Relaxed structures from a DFT study of interstitial As in ZnO (P63mc)

They can include metastable forms and reference structures, such as a clean host or a free molecule. Learned potentials proposed many of the starting structures, and made any amorphous part.

A periodic cell (AsO36Zn36, charge -1), relaxed in r2SCAN:
73
Lattice="9.7064 0 0 4.8532 8.406 0 0 0 10.4233" pbc="T T T"
Zn 4.854 4.588 0.036
Zn 9.708 7.435 0.028
Zn 3.091 1.786 0.087
Zn 6.519 1.78 0.069
Zn 8.155 4.527 0.086
Zn 11.255 4.533 0.106
O 8.572 2.133 1.125
As 10.318 2.312 1.699
O 6.266 1.871 2.05
O 4.896 4.647 2
O 6.516 7.338 1.974
O 9.734 7.486 2.008
O 13.043 7.58 1.951
O 3.234 1.842 2.087
O 8.137 4.736 2.064
O 11.542 4.954 2.057
Zn 7.973 1.004 2.586
Zn 3.266 3.73 2.613
Zn 6.535 3.727 2.575
Zn 4.847 6.497 2.575
Zn 8.147 6.565 2.647
Zn 11.42 6.756 2.647
Zn 4.772 0.897 2.704
Zn 1.68 0.655 2.834
Zn 9.847 4.206 2.883
O 8.131 0.988 4.549
O 3.28 3.743 4.605
O 6.493 3.755 4.571
O 4.888 6.514 4.562
O 8.148 6.562 4.619
O 11.36 6.629 4.617
O 4.875 0.91 4.667
O 1.705 0.864 4.775
O 9.764 3.899 4.82
Zn 9.784 1.945 5.094
Zn 6.482 1.897 5.182
Zn 13.023 7.512 5.164
Zn 3.302 1.906 5.268
Zn 4.889 4.663 5.257
Zn 8.04 4.711 5.265
Zn 11.473 4.782 5.269
Zn 6.497 7.375 5.276
Zn 9.737 7.479 5.331
O 9.693 1.84 7.116
O 6.412 1.868 7.142
O 12.963 7.371 7.115
O 3.263 1.862 7.224
O 4.861 4.615 7.223
O 8.025 4.668 7.209
O 11.403 4.682 7.212
O 6.482 7.361 7.22
O 9.718 7.448 7.292
Zn 8.026 0.863 7.567
Zn 9.718 3.774 7.627
Zn 1.637 0.867 7.663
Zn 4.853 0.927 7.92
Zn 3.243 3.701 7.914
Zn 6.471 3.686 7.899
Zn 4.845 6.478 7.854
Zn 8.105 6.489 7.932
Zn 11.356 6.519 7.906
O 7.904 0.729 9.493
O 1.59 0.801 9.615
O 9.69 3.759 9.566
Zn 9.56 1.769 9.801
O 4.844 6.461 9.818
O 4.793 0.913 9.877
O 3.224 3.668 9.869
O 6.483 3.668 9.854
O 8.096 6.45 9.885
O 11.304 6.442 9.858
Zn 6.467 7.425 10.422
Zn 12.93 7.416 10.407

A periodic cell (AsO36Zn36, charge +1), relaxed in r2SCAN:
73
Lattice="9.7064 0 0 4.8532 8.406 0 0 0 10.4233" pbc="T T T"
Zn 3.304 1.875 0.01
Zn 4.874 4.617 0.009
Zn 8.077 4.702 0.035
Zn 9.664 7.474 0.037
Zn 6.469 1.877 0.102
Zn 11.317 4.689 0.058
Zn 6.417 7.506 0.08
As 9.102 0.44 1.388
O 10.174 2.106 1.629
O 12.933 7.045 1.699
O 3.313 1.874 1.97
O 4.886 4.627 1.968
O 8.112 4.606 2.005
O 11.323 4.679 2.006
O 9.73 7.464 2.005
O 6.324 1.933 2.064
O 6.564 7.414 2.095
Zn 1.773 0.924 2.624
Zn 3.239 3.739 2.56
Zn 9.738 3.716 2.615
Zn 4.888 6.449 2.615
Zn 8.167 6.462 2.624
Zn 11.324 6.529 2.625
Zn 4.805 0.885 2.687
Zn 6.468 3.78 2.68
Zn 7.745 1.133 3.042
O 3.238 3.737 4.537
O 1.595 0.952 4.581
O 6.463 3.72 4.646
O 9.686 3.694 4.585
O 4.818 6.547 4.581
O 8.12 6.516 4.587
O 11.333 6.57 4.597
O 4.858 0.935 4.652
O 8.012 0.966 4.895
Zn 11.328 4.667 5.128
Zn 6.489 7.453 5.129
Zn 3.229 1.896 5.204
Zn 4.83 4.669 5.209
Zn 8.083 4.669 5.226
Zn 9.729 1.871 5.312
Zn 12.941 7.435 5.321
Zn 9.697 7.471 5.253
Zn 6.356 1.931 5.436
O 11.344 4.657 7.098
O 6.481 7.439 7.096
O 3.278 1.879 7.164
O 4.851 4.612 7.172
O 8.044 4.688 7.188
O 9.663 7.478 7.214
O 9.729 1.867 7.311
O 12.947 7.451 7.314
O 6.492 1.849 7.382
Zn 1.701 0.868 7.709
Zn 9.696 3.819 7.713
Zn 4.92 6.475 7.746
Zn 3.214 3.729 7.824
Zn 11.255 6.495 7.75
Zn 4.829 0.914 7.893
Zn 8.118 0.914 7.864
Zn 6.466 3.753 7.891
Zn 8.055 6.537 7.87
O 1.777 0.891 9.668
O 9.693 3.899 9.679
O 4.941 6.441 9.702
O 11.196 6.499 9.709
O 4.911 0.924 9.847
O 3.211 3.746 9.798
O 6.505 3.703 9.849
O 8.037 6.564 9.839
Zn 10.043 2.087 10.031
O 8.181 0.927 10.084
Zn 12.915 7.14 10.124

A periodic cell (AsO36Zn36, charge +3), relaxed in r2SCAN:
73
Lattice="9.7064 0 0 4.8532 8.406 0 0 0 10.4233" pbc="T T T"
Zn 8.054 4.679 0.068
Zn 11.347 4.676 0.067
Zn 1.735 0.901 1.723
Zn 7.968 0.902 1.709
O 3.304 1.919 1.881
O 6.396 1.921 1.873
O 6.466 7.402 1.88
O 12.947 7.4 1.876
O 4.851 4.651 1.96
O 8.09 4.663 2.024
O 11.314 4.662 2.023
O 9.707 7.494 1.963
O 9.704 1.817 2.378
Zn 4.853 0.935 2.598
Zn 3.232 3.742 2.606
Zn 6.465 3.737 2.605
Zn 4.851 6.469 2.606
Zn 8.096 6.555 2.573
Zn 11.318 6.555 2.57
Zn 9.7 3.827 2.698
As 9.69 0.536 3.72
O 8.066 6.601 4.549
O 11.347 6.602 4.546
O 4.85 0.957 4.573
O 3.201 3.707 4.571
O 6.502 3.706 4.57
O 9.705 3.829 4.672
O 4.852 6.457 4.651
O 1.324 1.025 4.818
O 8.368 1.033 4.837
Zn 3.226 1.874 5.179
Zn 6.473 1.876 5.19
Zn 4.854 4.565 5.196
Zn 8.043 4.747 5.192
Zn 11.37 4.75 5.19
Zn 9.708 7.48 5.176
Zn 6.488 7.342 5.336
Zn 12.925 7.336 5.341
Zn 9.719 2.326 5.817
O 9.702 7.453 7.135
O 3.176 1.841 7.151
O 6.492 1.844 7.162
O 4.838 4.598 7.151
O 8.076 4.675 7.162
O 11.309 4.671 7.16
O 6.465 7.448 7.264
O 12.938 7.448 7.267
Zn 4.831 0.915 7.697
O 9.693 1.901 7.669
Zn 3.204 3.724 7.769
Zn 6.47 3.731 7.773
Zn 4.849 6.436 7.771
Zn 8.123 6.526 7.823
Zn 11.278 6.523 7.824
Zn 1.688 0.86 7.894
Zn 7.985 0.863 7.889
Zn 9.689 3.982 7.961
O 4.844 0.887 9.67
O 3.211 3.773 9.738
O 6.48 3.777 9.74
O 4.85 6.471 9.722
O 8.13 6.5 9.773
O 11.271 6.499 9.774
Zn 9.7 1.908 9.895
O 9.698 3.794 9.904
O 1.644 0.902 9.984
O 8.05 0.902 9.984
Zn 3.368 1.949 10.298
Zn 6.326 1.949 10.285
Zn 6.471 7.295 10.312
Zn 12.933 7.29 10.309
Zn 4.846 4.637 10.414
Zn 9.702 7.473 10.42

A periodic cell (AsO36Zn36, atomic moments summing to 0.7 μB), relaxed in r2SCAN:
73
Lattice="9.7064 0 0 4.8532 8.406 0 0 0 10.4233" pbc="T T T"
Zn 3.161 1.814 0.046
Zn 4.865 4.613 0.015
Zn 8.134 4.571 0.048
Zn 9.71 7.441 0.019
Zn 6.495 1.804 0.054
Zn 11.285 4.595 0.081
O 8.66 2.067 1.237
As 10.33 2.268 1.783
O 3.213 1.851 2.044
O 6.272 1.869 2.026
O 4.894 4.643 1.981
O 8.126 4.728 2.028
O 11.531 4.945 2.041
O 6.508 7.339 1.969
O 9.721 7.482 2.003
O 13.043 7.555 1.953
Zn 7.907 0.945 2.625
Zn 3.279 3.736 2.611
Zn 6.524 3.724 2.573
Zn 4.851 6.484 2.591
Zn 8.129 6.559 2.649
Zn 11.413 6.758 2.644
Zn 4.76 0.908 2.683
Zn 9.835 4.299 2.819
Zn 1.702 0.62 2.872
O 4.867 0.908 4.642
O 8.133 0.97 4.565
O 3.276 3.73 4.593
O 6.497 3.746 4.559
O 4.896 6.513 4.572
O 8.142 6.542 4.619
O 11.352 6.599 4.608
O 9.763 3.833 4.709
O 1.698 0.858 4.792
Zn 6.473 1.891 5.178
Zn 9.773 1.908 5.162
Zn 4.89 4.654 5.247
Zn 13.016 7.484 5.178
Zn 3.303 1.899 5.277
Zn 8.058 4.684 5.256
Zn 11.453 4.747 5.261
Zn 6.502 7.365 5.314
Zn 9.736 7.475 5.316
O 6.412 1.866 7.134
O 12.957 7.381 7.126
O 9.695 1.844 7.171
O 3.256 1.864 7.234
O 4.86 4.623 7.213
O 8.047 4.659 7.2
O 11.386 4.673 7.203
O 6.481 7.383 7.255
O 9.717 7.447 7.274
Zn 8.014 0.864 7.59
Zn 1.645 0.875 7.714
Zn 9.721 3.775 7.678
Zn 4.838 6.481 7.848
Zn 4.854 0.92 7.897
Zn 3.247 3.712 7.899
Zn 6.47 3.69 7.867
Zn 8.111 6.488 7.909
Zn 11.349 6.519 7.886
O 7.908 0.769 9.526
O 9.71 3.756 9.628
O 1.579 0.86 9.697
Zn 9.541 1.786 9.812
O 6.49 3.68 9.829
O 4.847 6.484 9.81
O 11.312 6.474 9.841
O 4.809 0.912 9.854
O 3.224 3.692 9.859
O 8.094 6.476 9.863
Zn 6.467 7.432 10.417
Zn 12.938 7.435 10.404

A periodic cell (AsO36Zn36, charge +2, atomic moments summing to 0.7 μB), relaxed in r2SCAN:
73
Lattice="9.7064 0 0 4.8532 8.406 0 0 0 10.4233" pbc="T T T"
Zn 8.132 4.678 0.009
Zn 9.721 7.432 0.006
O 8.253 0.841 0.101
Zn 6.474 1.866 0.077
O 9.984 2.022 1.737
O 12.933 7.142 1.718
As 8.777 0.529 1.84
O 3.22 1.891 1.939
O 4.838 4.667 1.943
O 11.321 4.662 1.948
O 6.224 1.992 2.04
O 8.106 4.64 1.981
O 6.543 7.428 1.971
O 9.728 7.457 1.978
Zn 1.715 0.895 2.594
Zn 4.703 0.879 2.591
Zn 3.23 3.741 2.561
Zn 9.725 3.76 2.603
Zn 6.442 3.857 2.603
Zn 4.92 6.475 2.586
Zn 8.139 6.495 2.603
Zn 11.305 6.495 2.595
Zn 7.289 1.342 3.436
O 3.27 3.727 4.535
O 1.632 0.931 4.557
O 4.928 0.955 4.579
O 6.494 3.698 4.591
O 9.713 3.703 4.564
O 4.871 6.547 4.551
O 8.135 6.526 4.563
O 11.358 6.556 4.556
O 7.996 0.984 5.131
Zn 11.354 4.66 5.131
Zn 3.25 1.879 5.188
Zn 4.859 4.681 5.187
Zn 8.111 4.673 5.2
Zn 6.521 7.456 5.162
Zn 9.73 7.479 5.197
Zn 9.797 1.887 5.261
Zn 12.974 7.379 5.262
Zn 6.191 2.058 5.598
O 3.304 1.848 7.149
O 4.902 4.613 7.149
O 11.371 4.635 7.091
O 6.519 7.438 7.119
O 8.093 4.659 7.158
O 9.717 7.473 7.154
O 9.782 1.861 7.269
O 12.981 7.402 7.272
Zn 8.123 0.911 7.413
O 6.464 1.867 7.479
Zn 9.736 3.786 7.737
Zn 11.286 6.474 7.732
Zn 1.714 0.87 7.754
Zn 3.261 3.716 7.777
Zn 4.952 6.473 7.757
Zn 8.119 6.519 7.807
Zn 4.813 0.861 7.921
Zn 6.512 3.797 7.921
O 1.732 0.876 9.719
O 9.726 3.815 9.697
O 4.966 6.473 9.721
O 11.266 6.489 9.69
O 3.257 3.731 9.751
O 8.122 6.518 9.772
O 4.913 0.902 9.866
O 6.532 3.698 9.866
Zn 9.944 1.992 10.137
Zn 12.957 7.215 10.119
Zn 3.291 1.877 10.406
Zn 4.884 4.625 10.41
Zn 11.357 4.661 10.414
Zn 6.526 7.447 10.416

A periodic cell (AsO36Zn36, charge +1), relaxed in r2SCAN:
73
Lattice="9.7064 0 0 4.8532 8.406 0 0 0 10.4233" pbc="T T T"
Zn 4.842 4.725 0.046
Zn 8.099 4.694 0.049
Zn 11.33 4.748 0.044
Zn 6.457 1.867 0.063
O 3.036 2.028 1.811
O 9.615 7.301 1.792
O 9.728 1.974 1.922
O 12.967 7.445 1.933
Zn 4.379 0.739 1.998
O 8.049 4.632 2.007
O 4.85 4.683 2.007
O 11.323 4.785 2.013
O 6.46 7.532 1.975
O 6.297 1.833 2.221
Zn 8.32 0.861 2.518
Zn 1.57 0.987 2.632
Zn 3.209 3.811 2.616
Zn 9.726 3.814 2.612
Zn 4.864 6.543 2.613
Zn 8.017 6.495 2.613
Zn 6.436 3.781 2.691
Zn 11.293 6.659 2.672
As 6.104 0.732 3.868
O 4.264 0.604 4.102
O 8.361 0.9 4.503
O 1.593 0.959 4.586
O 3.291 3.717 4.587
O 9.738 3.775 4.583
O 4.827 6.541 4.574
O 7.999 6.48 4.573
O 6.509 3.879 4.655
O 11.308 6.505 4.702
Zn 3.213 1.867 5.192
Zn 11.381 4.634 5.211
Zn 6.43 7.498 5.176
Zn 12.969 7.493 5.244
Zn 9.774 1.946 5.265
Zn 4.853 4.724 5.259
Zn 8.158 4.686 5.271
Zn 9.582 7.308 5.258
Zn 6.61 2.186 5.56
O 6.456 7.51 7.148
O 3.291 1.896 7.163
O 9.709 1.928 7.229
O 4.89 4.708 7.227
O 8.098 4.692 7.235
O 11.338 4.688 7.176
O 9.691 7.536 7.193
O 12.957 7.537 7.211
O 6.519 1.953 7.426
Zn 1.632 0.962 7.75
Zn 11.339 6.561 7.748
Zn 3.253 3.786 7.783
Zn 4.859 6.58 7.827
Zn 8.044 6.576 7.787
Zn 4.866 0.971 7.889
Zn 8.153 0.952 7.918
Zn 9.734 3.795 7.852
Zn 6.484 3.856 7.984
O 1.59 0.951 9.717
O 3.232 3.85 9.75
O 8.016 6.523 9.744
O 11.347 6.567 9.715
O 9.724 3.807 9.816
O 4.868 6.564 9.79
O 4.811 0.953 9.905
O 8.08 0.969 9.901
O 6.459 3.731 9.94
Zn 3.132 1.997 10.26
Zn 9.683 7.378 10.256
Zn 9.739 1.936 10.386
Zn 6.462 7.522 10.422
Zn 12.946 7.462 10.401

A periodic cell (AsO36Zn36, charge +1), relaxed in r2SCAN:
73
Lattice="9.7064 0 0 4.8532 8.406 0 0 0 10.4233" pbc="T T T"
O 13.058 7.41 1.741
O 9.71 1.821 1.761
O 3.065 1.937 1.923
O 6.056 2.078 1.861
O 11.318 4.685 1.946
O 6.634 7.408 1.898
O 8.131 4.63 1.972
O 4.803 4.742 1.953
O 9.777 7.461 1.963
Zn 4.59 0.901 2.39
Zn 9.739 3.686 2.547
Zn 6.436 3.859 2.52
Zn 11.409 6.546 2.538
Zn 1.662 0.833 2.619
Zn 3.234 3.771 2.579
Zn 5.04 6.51 2.623
Zn 8.202 6.476 2.599
As 8.811 0.481 2.697
Zn 6.858 1.336 3.46
O 5.026 1.004 4.469
O 6.503 3.722 4.54
O 9.751 3.7 4.514
O 3.289 3.752 4.545
O 11.43 6.586 4.511
O 1.69 0.97 4.596
O 4.899 6.553 4.604
O 8.175 6.554 4.565
Zn 11.359 4.691 5.125
Zn 3.313 1.897 5.167
Zn 4.88 4.697 5.197
Zn 8.149 4.666 5.165
Zn 6.547 7.488 5.191
Zn 9.801 7.514 5.151
O 7.954 1.066 5.265
Zn 9.763 1.88 5.285
Zn 13.003 7.491 5.307
Zn 6.293 2.143 5.676
O 3.309 1.869 7.126
O 8.125 4.659 7.133
O 11.369 4.673 7.093
O 6.55 7.464 7.149
O 9.762 7.49 7.115
O 4.906 4.656 7.157
O 9.801 1.892 7.253
O 12.994 7.426 7.266
O 6.396 1.94 7.528
Zn 8.111 0.954 7.692
Zn 1.704 0.918 7.762
Zn 3.268 3.738 7.761
Zn 9.761 3.774 7.775
Zn 4.946 6.524 7.769
Zn 8.161 6.527 7.761
Zn 11.341 6.511 7.772
Zn 4.8 0.87 7.917
Zn 6.52 3.863 7.942
O 1.665 0.911 9.73
O 8.074 0.964 9.713
O 3.268 3.76 9.736
O 9.758 3.761 9.749
O 4.936 6.54 9.733
O 8.167 6.518 9.731
O 11.351 6.522 9.744
O 4.824 0.908 9.862
O 6.512 3.796 9.876
Zn 9.729 1.86 10.181
Zn 12.994 7.487 10.171
Zn 6.555 7.457 10.349
Zn 3.218 1.912 10.371
Zn 6.485 1.88 10.378
Zn 4.859 4.702 10.408
Zn 8.165 4.682 10.415
Zn 11.368 4.675 10.396
Zn 9.76 7.438 10.4

A periodic cell (AsO36Zn36, atomic moments summing to 0.6 μB), relaxed in r2SCAN:
73
Lattice="9.7064 0 0 4.8532 8.406 0 0 0 10.4233" pbc="T T T"
Zn 3.214 1.889 0.006
Zn 4.713 4.714 0.041
Zn 12.911 7.324 0.039
Zn 9.715 7.441 0.001
O 6.507 1.874 1.897
O 9.783 1.896 1.946
O 8.16 4.712 1.944
O 11.309 4.654 1.942
O 3.218 1.873 1.959
O 4.766 4.691 1.986
O 6.437 7.445 1.966
O 9.709 7.441 1.955
O 12.921 7.363 1.985
Zn 8.164 0.87 2.33
Zn 6.468 3.809 2.328
Zn 4.859 0.928 2.445
Zn 1.632 0.903 2.606
Zn 3.193 3.721 2.626
Zn 9.709 3.729 2.619
Zn 11.292 6.494 2.631
Zn 8.075 6.556 2.606
Zn 4.84 6.522 2.679
O 8.244 0.859 4.312
O 6.494 3.882 4.311
O 4.879 0.942 4.425
Zn 6.659 1.956 4.534
O 1.665 0.907 4.561
O 3.239 3.723 4.595
O 9.708 3.725 4.582
O 4.839 6.52 4.637
O 11.317 6.537 4.597
O 8.099 6.575 4.561
Zn 9.734 1.832 5.139
Zn 8.079 4.693 5.135
Zn 3.288 1.837 5.174
Zn 4.9 4.619 5.18
Zn 11.326 4.665 5.216
Zn 6.47 7.46 5.198
Zn 9.711 7.524 5.177
Zn 12.926 7.52 5.181
As 6.186 1.708 6.794
O 3.078 1.829 7.141
O 9.725 1.812 7.104
O 8.056 4.709 7.101
O 9.602 7.359 7.145
O 4.819 4.627 7.173
O 11.274 4.64 7.18
O 6.396 7.424 7.172
O 12.897 7.455 7.174
Zn 9.614 3.677 7.727
Zn 1.554 0.866 7.802
Zn 3.178 3.679 7.764
Zn 4.78 6.486 7.766
Zn 8.007 6.513 7.8
Zn 11.253 6.514 7.764
Zn 4.497 0.732 7.961
Zn 8.408 0.733 8.054
Zn 6.463 4.108 8.053
O 7.185 2.275 8.17
O 3.191 3.723 9.743
O 9.68 3.719 9.715
O 4.838 6.526 9.733
O 11.292 6.502 9.743
O 1.644 0.902 9.766
O 8.075 6.575 9.764
O 4.833 0.921 9.865
O 8.217 0.799 10.016
O 6.422 3.911 10.014
Zn 6.543 1.907 10.236
Zn 9.791 1.9 10.42
Zn 11.28 4.642 10.394
Zn 8.161 4.727 10.418
Zn 6.433 7.449 10.42

A periodic cell (AsO36Zn36, charge -1), relaxed in r2SCAN:
73
Lattice="9.7064 0 0 4.8532 8.406 0 0 0 10.4233" pbc="T T T"
Zn 3.235 1.881 0.041
Zn 9.674 1.89 0.046
Zn 6.458 1.993 0.021
Zn 4.811 4.646 0.017
Zn 11.317 4.738 0.044
Zn 9.831 7.639 0.062
Zn 12.794 7.647 0.084
O 6.439 7.439 1.891
O 3.227 1.882 2
O 6.445 1.929 1.999
O 9.661 1.887 2.005
O 4.803 4.611 1.977
O 8.082 4.628 1.959
O 11.294 4.73 2.01
O 9.753 7.58 2.009
O 12.822 7.582 2.032
Zn 4.74 6.535 2.345
Zn 8.133 6.546 2.371
Zn 1.59 0.915 2.475
Zn 3.174 3.74 2.632
Zn 9.698 3.747 2.634
Zn 6.448 3.792 2.643
Zn 4.848 1.005 2.694
Zn 8.039 1.012 2.696
Zn 11.28 6.576 2.714
O 4.664 6.482 4.325
O 8.174 6.523 4.33
O 1.599 0.916 4.456
O 3.158 3.719 4.583
O 9.706 3.729 4.589
O 6.451 3.824 4.606
O 4.848 0.995 4.654
O 8.06 0.994 4.657
O 11.283 6.58 4.666
Zn 6.381 7.321 4.676
Zn 3.163 1.853 5.224
Zn 9.749 1.855 5.231
Zn 4.771 4.711 5.171
Zn 11.291 4.701 5.236
Zn 8.11 4.756 5.191
Zn 12.954 7.504 5.221
Zn 6.455 1.969 5.288
Zn 9.608 7.503 5.264
As 6.659 7.526 6.963
O 4.687 4.673 7.113
O 8.238 4.702 7.138
O 3.216 1.952 7.193
O 9.686 1.964 7.197
O 6.467 2.084 7.248
O 11.318 4.742 7.209
O 9.914 7.617 7.212
O 12.947 7.583 7.201
Zn 4.862 1.067 7.799
Zn 8.052 1.06 7.8
Zn 3.172 3.753 7.84
Zn 9.745 3.765 7.846
Zn 6.463 4.068 7.795
Zn 11.398 6.584 7.828
Zn 1.578 1.119 7.968
Zn 8.511 6.465 8.022
Zn 4.499 6.415 8.055
O 6.403 6.261 8.327
O 4.866 1.044 9.788
O 8.046 1.04 9.787
O 3.18 3.739 9.812
O 9.74 3.744 9.818
O 6.456 3.824 9.794
O 11.322 6.573 9.791
O 1.596 0.939 9.923
O 8.312 6.561 10
O 4.603 6.556 10.077
Zn 6.46 7.344 10.214
Zn 8.107 4.662 10.421

A periodic cell (AsO36Zn36, charge -1), relaxed in r2SCAN:
73
Lattice="9.7064 0 0 4.8532 8.406 0 0 0 10.4233" pbc="T T T"
Zn 8.057 4.687 0.003
Zn 9.628 1.659 0.057
Zn 3.198 1.813 0.072
Zn 13.185 7.42 0.068
Zn 6.669 7.537 0.126
Zn 11.175 4.213 0.255
Zn 9.723 7.737 0.265
O 3.176 1.838 2.043
O 9.672 1.784 2.031
O 6.44 1.886 1.977
O 4.824 4.662 1.981
O 8.043 4.662 1.998
O 12.921 7.419 2.01
O 6.481 7.506 2.086
O 11.262 4.522 2.195
O 9.631 7.533 2.203
Zn 11.263 6.463 2.534
Zn 8.012 0.902 2.6
Zn 6.426 3.745 2.644
Zn 4.882 6.512 2.608
Zn 4.828 1.032 2.693
Zn 9.563 3.637 2.674
Zn 3.274 3.698 2.655
Zn 8.033 6.486 2.687
Zn 1.584 0.934 2.756
O 4.828 1.048 4.634
O 8.053 1.012 4.554
O 3.272 3.735 4.603
O 9.611 3.715 4.622
O 6.446 3.781 4.619
O 4.869 6.542 4.569
O 8.016 6.525 4.639
O 11.286 6.549 4.559
O 1.592 0.956 4.714
Zn 12.955 7.519 5.033
Zn 11.295 4.616 5.061
Zn 9.632 7.544 5.055
Zn 3.206 1.92 5.346
Zn 6.464 1.924 5.273
Zn 9.66 1.88 5.321
Zn 4.83 4.711 5.294
Zn 8.058 4.689 5.328
Zn 6.434 7.476 5.333
O 11.307 4.606 7.001
O 9.569 7.617 6.998
O 12.949 7.6 6.965
O 6.447 1.927 7.237
O 4.819 4.714 7.249
Zn 11.28 6.604 7.24
O 3.188 1.949 7.294
O 9.672 1.908 7.271
O 8.088 4.72 7.286
O 6.42 7.467 7.286
Zn 1.586 0.945 7.849
Zn 8.047 0.939 7.833
Zn 4.816 0.969 7.834
Zn 6.443 3.803 7.861
Zn 9.743 3.807 7.926
Zn 3.158 3.864 7.943
Zn 8.121 6.613 7.899
Zn 4.707 6.588 7.951
O 12.673 6.133 9.135
As 10.872 6.144 9.513
O 8.008 0.814 9.806
O 1.601 0.929 9.831
O 4.824 1.048 9.809
O 6.423 3.763 9.829
O 9.49 3.465 9.875
O 3.192 3.625 9.921
O 5.194 6.551 9.926
O 8.199 6.578 9.893
Zn 6.489 1.913 10.41
Zn 4.765 4.71 10.398

A periodic cell (AsO36Zn36, charge -1), relaxed in r2SCAN:
73
Lattice="9.7064 0 0 4.8532 8.406 0 0 0 10.4233" pbc="T T T"
Zn 4.695 4.712 0.018
Zn 12.907 7.306 0.045
Zn 6.438 7.444 0.017
O 3.22 1.873 1.945
O 6.508 1.876 1.852
O 9.791 1.898 1.945
O 8.165 4.714 1.936
O 11.308 4.65 1.944
O 9.708 7.435 1.948
O 4.753 4.698 1.967
O 6.439 7.443 1.986
O 12.917 7.362 1.991
Zn 8.156 0.877 2.317
Zn 6.461 3.807 2.285
Zn 4.871 0.93 2.418
Zn 1.64 0.908 2.614
Zn 3.195 3.717 2.629
Zn 9.706 3.728 2.626
Zn 8.081 6.549 2.619
Zn 11.29 6.491 2.637
Zn 4.833 6.517 2.695
O 8.24 0.881 4.287
O 6.497 3.912 4.255
O 4.868 0.944 4.384
O 1.67 0.916 4.565
Zn 6.641 1.981 4.568
O 3.236 3.726 4.591
O 9.706 3.734 4.587
O 4.83 6.525 4.645
O 11.319 6.536 4.598
O 8.107 6.587 4.57
Zn 9.725 1.833 5.141
Zn 8.063 4.695 5.141
Zn 3.307 1.841 5.194
Zn 4.917 4.605 5.203
Zn 11.331 4.669 5.233
Zn 6.464 7.463 5.202
Zn 9.728 7.551 5.197
Zn 12.915 7.555 5.196
As 6.201 1.776 6.812
O 9.733 1.802 7.102
O 8.045 4.713 7.104
O 3.074 1.808 7.154
O 11.26 4.62 7.194
O 4.782 4.681 7.182
O 9.586 7.334 7.156
O 6.4 7.428 7.175
O 12.897 7.435 7.178
Zn 9.588 3.662 7.729
Zn 1.553 0.863 7.814
Zn 3.191 3.665 7.752
Zn 4.779 6.51 7.78
Zn 7.994 6.507 7.812
Zn 11.254 6.511 7.755
Zn 4.563 0.736 7.936
Zn 8.37 0.73 8.03
Zn 6.43 4.066 8.022
O 7.271 2.305 8.232
O 3.177 3.71 9.741
O 9.676 3.709 9.721
O 11.29 6.485 9.745
O 1.649 0.891 9.78
O 4.847 6.532 9.751
O 8.073 6.568 9.778
O 4.843 0.909 9.866
O 8.24 0.766 10.029
O 6.405 3.924 10.017
Zn 6.565 1.901 10.182
Zn 3.228 1.876 10.413
Zn 9.791 1.886 10.415
Zn 11.274 4.629 10.394
Zn 8.15 4.713 10.409
Zn 9.719 7.434 10.416

A periodic cell (AsO36Zn36, charge +1), relaxed in r2SCAN:
73
Lattice="9.7064 0 0 4.8532 8.406 0 0 0 10.4233" pbc="T T T"
Zn 9.691 1.876 0.026
Zn 4.885 4.686 0.03
Zn 12.995 7.469 0.006
Zn 6.438 1.841 0.069
Zn 8.095 4.643 0.052
Zn 11.352 4.704 0.065
Zn 3.927 0.483 1.596
O 9.607 7.044 1.64
O 2.823 2.034 1.679
O 9.652 1.894 1.987
O 4.878 4.649 2.002
O 8.072 4.585 2.012
O 11.368 4.709 2.024
O 13.016 7.443 1.967
O 6.567 7.522 1.995
O 6.567 1.907 2.115
Zn 3.257 3.703 2.59
Zn 9.752 3.756 2.596
Zn 4.911 6.522 2.581
Zn 11.331 6.579 2.617
Zn 8.216 0.853 2.706
Zn 1.497 0.984 2.68
Zn 6.464 3.774 2.703
Zn 8.077 6.403 2.671
As 5.575 0.643 3.133
O 4.922 6.554 4.549
O 1.72 0.965 4.616
O 3.33 3.717 4.565
O 9.765 3.741 4.574
O 11.387 6.498 4.644
O 8.196 6.576 4.62
O 8.212 0.968 4.682
O 6.553 3.76 4.66
O 5.051 1.03 4.893
Zn 11.399 4.627 5.182
Zn 4.917 4.703 5.217
Zn 8.189 4.687 5.249
Zn 6.526 7.482 5.186
Zn 13.009 7.474 5.209
Zn 3.307 1.908 5.274
Zn 9.816 1.917 5.273
Zn 9.814 7.408 5.369
Zn 6.735 1.993 5.468
O 6.487 7.466 7.141
O 9.711 1.889 7.228
O 8.124 4.632 7.208
O 11.341 4.64 7.152
O 4.915 4.682 7.182
O 13.006 7.49 7.183
O 3.268 1.866 7.259
O 9.74 7.462 7.319
O 6.501 1.871 7.383
Zn 1.605 0.907 7.758
Zn 3.28 3.788 7.76
Zn 4.892 6.538 7.832
Zn 8.055 6.501 7.766
Zn 11.432 6.493 7.758
Zn 4.872 0.935 7.908
Zn 8.141 0.912 7.902
Zn 9.748 3.744 7.878
Zn 6.497 3.771 7.91
O 1.535 0.892 9.72
O 3.263 3.867 9.721
O 8.012 6.462 9.719
O 11.445 6.509 9.715
O 9.742 3.753 9.846
O 4.893 6.533 9.799
O 8.056 0.94 9.869
O 6.471 3.691 9.875
O 4.753 0.89 9.979
Zn 3.042 2.03 10.126
Zn 9.738 7.251 10.113
Zn 6.489 7.471 10.421
